Crystal record: TaCuPtPd (I-4m2)

This crystal was built from TaRhPtPd (I-4m2) by replacing Rh by Cu.

How was it computed?
We optimised the atoms and lattice with plane-wave r2SCAN, keeping the symmetry. For comparison we relaxed it with the hybrid HSE06.

Computing times, on virtual CPUs of a shared Intel Xeon server
Method | k-points | One run
r2SCAN | 13×13×13 | 2.6 min on 1 CPU
r2SCAN+SOC | 13×13×13 | 3.3 min on 6 CPUs
HSE06 | 11×11×11 | 95 s on 8 CPUs
HISS | 11×11×11 | 98 s on 8 CPUs
One run is the wall time to compute the 4-atom cell from scratch, at fixed geometry with those k-points, plus any analysis of its bands, orbitals and charges, which differs between methods.

The plasma energy is the unscreened one, from the bands' slopes on the Fermi surface, which was sampled on a fine grid of its own, and not on the k-mesh. It is not the plasmon's energy, which is shifted by transitions between bands. Among metals that have been measured, Drude fits to optical data mostly come within 10% of such values for simple and noble metals. They are up to about 40% lower for transition metals and their compounds, and lower still for strongly correlated ones. The mean over directions is a root mean square, and can be far from the value in any one direction: here the values in the basal plane and along c differ by a factor of up to 1.8. Spin-orbit coupling can matter with Pt and Ta: in tests on metals with 5d elements, it lowered the plasma energy by 5% typically and 17% at most. The resistivity is only the part that phonons cause in a perfect, ordered crystal, by the Boltzmann equation with harmonic phonons and no thermal expansion. In tests, half of 74 compounds measured 1.1 to 2 times r2SCAN's value, or 1.2 to 2.1 times PBEsol's, in part from their defects. A quarter measured more, carbides often several times as much, and a few about a third less than was computed. Spin-orbit coupling is left out, and can matter with Pt or Ta: in tests with Ta, W, Re, Ir and Pt, leaving it out put the resistivity 4 to 36% low. With a mean free path under about 3 nm a real metal's resistivity begins to saturate. That is left out, and may be why PBEsol puts titanium's and vanadium's about 25% high. Vanadium's is 60% high in r2SCAN, which makes its coupling too strong. The mean over directions is the inverse of the mean conductivity, and is near a polycrystal's value. HSE06 tends to make a metal's bands too wide and its moments too large, so a GGA is often nearer to measurement.

Where are the atoms?
The crystal is tetragonal (I-4m2). Its primitive cell in POSCAR format:
TaCuPtPd
1.0
-1.9157 1.9157 4.0063
1.9157 -1.9157 4.0063
1.9157 1.9157 -4.0063
Cu Pd Ta Pt
1 1 1 1
Direct
0.25 0.75 0.5
0.5 0.5 0
0 0 0
0.75 0.25 0.5

What does the calculation predict?
Property | r2SCAN | HSE06
Formation energy (eV/atom) | −0.396 | −0.459
Volume per atom (Å³) | 14.70 | 14.71
Resistivity from phonons at 300 K (mean over directions), in μΩ cm | 66.5 | n/a
Drude plasma energy (mean over directions), in eV | 4.08 | n/a

It has no band gap in r2SCAN. It has none in HSE06 or HISS either.

What is known of its stability?
At 0 K, r2SCAN finds no imaginary vibration in a supercell of 500 atoms.